Trigonal Li2NbOsS6 from first principles

Li2NbOsS6 was derived from LiOsO3 (R-3c) by replacing 50% of the Os by Nb in an ordered pattern, then replacing O by S.

PBEsol: plane-wave DFT (VASP), gave the structure
MACE-MPA-0: machine-learned potential, relaxed for itself

Computing times, on virtual CPUs of a shared server
Method | k-points | One run
PBEsol (VASP) | 7×7×7 | not given
rSCAN (GPAW) | 7×7×7 | 9.3 min on 8 CPUs
MACE-MPA-0 | n/a | under 1 s on 1 CPU
One run is the wall time to compute the 10-atom cell from scratch, at fixed geometry with those k-points, plus any analysis of its bands, orbitals and charges, which differs between methods.

A machine-learned potential finds that this structure, once disturbed, distorts and gains at least 11 meV per atom. The density of states is a broadened average over interpolated bands, and can be 20% or more from the value at the Fermi level itself. The formation energy's elemental references include the S8 molecule.

Trigonal, R-3 (No. 148, hexagonal axes), with a = 6.112 Å, c = 15.842 Å
Li 6c (0, 0, 0.1868)
S 18f (0.0258, 0.3466, 0.0817)
Nb 3a (0, 0, 0)
Os 3b (0, 0, 1/2)

At 0 K, MACE-MPA-0 finds it unstable, with imaginary vibration at the zone centre (down to 94i cm⁻¹).

Property | PBEsol | MACE-MPA-0
Formation energy (eV/atom) | −0.651 | −0.574
Volume per atom (Å³) | 17.08 | 17.91
Bulk modulus (GPa) | n/a | 60
Density of states at E_F (states/eV per atom) | 0.71 | n/a

It has no band gap in PBEsol, and the states at the Fermi level are mainly Os d and S p.